Relaxed structures: BaSrZrTiO6

In BaSrZrTiO6, one Zr atom in 4 was replaced by Fe or Ga. All runs used one cell of 40 atoms, in which the atoms and the lattice relaxed.

Ga substituting for Zr in BaSrZrTiO6 (F-43m), 1 in 4, spin-polarized, relaxed in PBE (VASP):
{"group": "R3", "cell": {"a": 11.507, "c": 14.09}, "sites": [["Ba", "3a", 0, 0, 0.2476], ["Ba", "9b", 0.1688, 0.338, 0.5852], ["Ga", "3a", 0, 0, 0.0007], ["O", "9b", 0.0023, 0.2611, 0.7556], ["O", "9b", 0.0073, 0.7635, 0.751], ["O", "9b", 0.0637, 0.9019, 0.4194], ["O", "9b", 0.0787, 0.6678, 0.9108], ["O", "9b", 0.0827, 0.1692, 0.9162], ["O", "9b", 0.093, 0.4178, 0.9188], ["O", "9b", 0.162, 0.072, 0.5822], ["O", "9b", 0.1691, 0.0877, 0.0851], ["Sr", "3a", 0, 0, 0.7579], ["Sr", "9b", 0.0121, 0.5063, 0.7483], ["Ti", "3a", 0, 0, 0.5005], ["Ti", "9b", 0.0002, 0.5001, 0.5009], ["Zr", "9b", 0.0003, 0.5002, 0.0009]]}
